Relaxed structures: HfPtCuIn

Films of HfPtCuIn with (110) faces were cut to different thicknesses. Each has the bulk's composition, and bare surfaces. The in-plane lattice was held at the bulk's, and all atoms relaxed.

HfPtCuIn (F-43m), relaxed in r2SCAN+SOC:
{"group": "F-43m", "cell": {"a": 6.47}, "sites": [["Cu", "4d", 0.25, 0.25, 0.75], ["Hf", "4a", 0, 0, 0], ["In", "4b", 0, 0, 0.5], ["Pt", "4c", 0.25, 0.25, 0.25]]}

The (110) surface of HfPtCuIn (F-43m), 4.6 Å film, relaxed in r2SCAN:
8
Lattice="6.475 0 0 0 4.5785 0 0 0 15.277" pbc="T T F"
In 0.048 2.289 6.121
Cu 1.831 0 6.168
Pt 4.586 0 6.402
Hf 3.247 2.289 7.06
Hf 0.01 0 8.217
Pt 1.348 2.289 8.875
Cu 5.068 2.289 9.109
In 3.286 0 9.156

The (110) surface of HfPtCuIn (F-43m), 4.6 Å film, relaxed in PBEsol:
8
Lattice="6.4402 0 0 0 4.5539 0 0 0 15.277" pbc="T T F"
In 0.034 2.277 6.148
Cu 1.829 0 6.207
Pt 4.565 0 6.407
Hf 3.232 2.277 7.055
Hf 0.012 0 8.222
Pt 1.345 2.277 8.87
In 3.254 0 9.129
Cu 5.05 2.277 9.07

The (110) surface of HfPtCuIn (F-43m), 6.8 Å film, relaxed in r2SCAN:
12
Lattice="6.475 0 0 0 4.5785 0 0 0 17.5541" pbc="T T F"
In 0.015 2.289 6.249
Cu 1.58 0 6.365
Hf 3.239 2.289 6.64
Pt 4.82 0 6.665
Hf 0.02 0 8.777
In 3.162 0 8.777
Pt 1.59 2.289 8.777
Cu 5.06 2.289 8.777
Pt 4.82 0 10.889
Hf 3.239 2.289 10.914
Cu 1.58 0 11.19
In 0.015 2.289 11.305

The (110) surface of HfPtCuIn (F-43m), 6.8 Å film, relaxed in PBEsol:
12
Lattice="6.4402 0 0 0 4.5539 0 0 0 17.5541" pbc="T T F"
In 0.016 2.277 6.268
Cu 1.573 0 6.401
Pt 4.793 0 6.665
Hf 3.227 2.277 6.652
Hf 0.017 0 8.777
In 3.147 0 8.777
Pt 1.575 2.277 8.777
Cu 5.024 2.277 8.777
Pt 4.793 0 10.889
Hf 3.227 2.277 10.902
Cu 1.573 0 11.153
In 0.016 2.277 11.286

The (110) surface of HfPtCuIn (F-43m), 9.1 Å film, relaxed in r2SCAN:
16
Lattice="6.475 0 0 0 4.5785 0 0 0 19.8311" pbc="T T F"
In 6.449 2.289 6.315
Hf 3.25 2.289 6.484
Cu 1.722 0 6.569
Pt 4.754 0 6.68
Cu 4.847 2.289 8.624
Pt 1.657 2.289 8.665
Hf 0.003 0 8.757
In 3.219 0 8.916
In 6.456 2.289 10.915
Hf 3.24 2.289 11.074
Cu 1.61 0 11.207
Pt 4.895 0 11.166
Pt 1.516 2.289 13.152
Hf 0.012 0 13.348
Cu 4.96 2.289 13.262
In 3.211 0 13.516

The (110) surface of HfPtCuIn (F-43m), 9.1 Å film, relaxed in PBEsol:
16
Lattice="6.4402 0 0 0 4.5539 0 0 0 19.8311" pbc="T T F"
In 6.416 2.277 6.332
Hf 3.236 2.277 6.491
Cu 1.713 0 6.611
Pt 4.728 0 6.694
Cu 4.812 2.277 8.628
Pt 1.65 2.277 8.656
Hf 0.001 0 8.768
In 3.204 0 8.935
In 6.424 2.277 10.896
Hf 3.221 2.277 11.063
Cu 1.592 0 11.203
Pt 4.87 0 11.175
Pt 1.508 2.277 13.137
Cu 4.933 2.277 13.22
Hf 0.016 0 13.34
In 3.196 0 13.499

The (110) surface of HfPtCuIn (F-43m), 9.1 Å film, relaxed in r2SCAN+SOC:
16
Lattice="6.4696 0 0 0 4.5747 0 0 0 19.8311" pbc="T T F"
In 6.443 2.287 6.312
Hf 3.248 2.287 6.488
Cu 1.721 0 6.571
Pt 4.751 0 6.685
Cu 4.851 2.287 8.618
Pt 1.65 2.287 8.666
Hf 0.002 0 8.761
In 3.213 0 8.916
In 6.448 2.287 10.915
Hf 3.237 2.287 11.071
Cu 1.616 0 11.213
Pt 4.885 0 11.165
Pt 1.516 2.287 13.146
Hf 0.013 0 13.343
Cu 4.956 2.287 13.26
In 3.209 0 13.519
